Magnetic moments of Co2Al6B4O17 (Cm)

The starting structure is that of Cu2Al6B4O17 (Cm), with Cu replaced by Co.

VASP relaxed the atoms and the lattice in PBE+U, with PBE PAW potentials (B, O, Al, Co), a 520 eV cutoff, Gaussian smearing of 0.05 eV, U = 3.32 eV on Co d and 4×4×4 k-points along the computed cell's own vectors. r2SCAN was run once at that geometry, with no U, from the same starting spins. The spins are collinear and spin–orbit coupling is left out, so no moment has an orbital part. An atom's moment is the part within a sphere round it, so the atoms' moments needn't add up to the cell's. In a test, such moments on V to Ni lay typically 0.2 to 0.4 μB from measured ordered moments. In a test, a search of spin orders like the one below ended with antiparallel spins for three in four known antiferromagnets, and with parallel ones for seven in eight ferromagnets.

Computing times, on virtual CPUs of a shared server
Method | k-points | Work | Runs | Total CPU time
PBE+U (VASP) | 4×4×4 | 1 cell of 29 atoms, relaxed | 6 | 5.6 h
r2SCAN (VASP) | 4×4×4 | 1 cell of 29 atoms, fixed geometry | 1 | 1.8 h
A total includes any relaxation, mostly from another method's geometry, and further runs for band edges, spin states, other properties or references, whose cells and meshes can differ.

The PBE+U formation energy is against the pure elements, each relaxed by the same method but with no U on Co. It includes the fitted corrections of Wang et al. (2021) that the Materials Project uses: −0.687 eV for each O and −1.638 eV for each Co. In a test on known compounds, such values lay typically 0.05 eV per atom from measured enthalpies, and over 0.18 in one case of ten. It doesn't show whether the crystal is stable against other compounds.

Net spin moment of the 29-atom cell: PBE+U gives 0.00 μB, r2SCAN gives 0.00 μB
Formation energy: PBE+U gives −2.974 eV/atom
Volume: PBE+U gives 11.37 Å³ per atom

In PBE+U the state given has antiparallel spins that cancel, and a gap at the computed k-points. Its spins started with sizes of 4 μB on Co. The crystal was first relaxed from a start with parallel spins, and one other pattern of signs was then tried at that geometry. That lay 2 meV per atom of Co below the first state, so it was relaxed in its turn and is the one given. The first had parallel spins, with a net moment of 6.00 μB for this cell. So small a difference leaves the true order open. The relaxation kept the symmetry of the atoms and their starting spins. Any distortions of under 0.02 Å were then averaged out.

The crystal is monoclinic (Cm). Its 29-atom cell in extended XYZ format, in Å:
29
Lattice="0 -5.7071 0 -7.4972 2.8536 0.0011 -0.0027 2.8536 -7.7075" pbc="T T T"
B -5.554 2.854 -5.72
B -2.024 -2.854 -1.971
B -5.534 0 -2.07
B -1.903 0 -5.701
O -6.516 2.854 -4.757
O -1.025 -2.854 -2.953
O -4.662 0 -0.981
O -2.848 0 -6.688
O -0.504 0 -2.844
O -7.01 0 -4.968
O -2.705 2.854 -7.084
O -4.846 -2.854 -0.338
O -1.4 -1.213 -5.217
O -6.014 -1.17 -2.622
O -5.083 1.646 -6.236
O -2.533 -4.026 -1.443
O -6.014 1.17 -2.622
O -1.4 1.213 -5.217
O -2.533 -1.681 -1.443
O -5.083 4.061 -6.236
O -7.494 0 -7.451
Al -7.466 1.426 -3.827
Al -7.466 -1.426 -3.827
Al -3.733 -1.417 -0.002
Al -3.733 1.417 -0.002
Al -1.207 -2.854 -6.066
Al -5.926 0 -6.47
Co -6.267 2.854 -1.627
Co -1.51 0 -1.229

Spin moments in μB, in the same order of atoms:
PBE+U: 0.00 −0.01 0.01 0.00 0.00 0.00 0.00 0.00 −0.01 0.00 −0.03 0.03 0.00 0.04 0.00 −0.04 0.04 0.00 −0.04 0.00 0.00 0.00 0.00 0.00 0.00 0.00 0.00 2.70 −2.70
r2SCAN: 0.00 −0.01 0.01 0.00 0.00 0.00 0.00 0.00 −0.02 0.00 −0.03 0.04 0.00 0.06 0.00 −0.06 0.06 0.00 −0.06 0.00 0.00 0.00 0.00 0.00 0.00 0.00 0.00 2.66 −2.66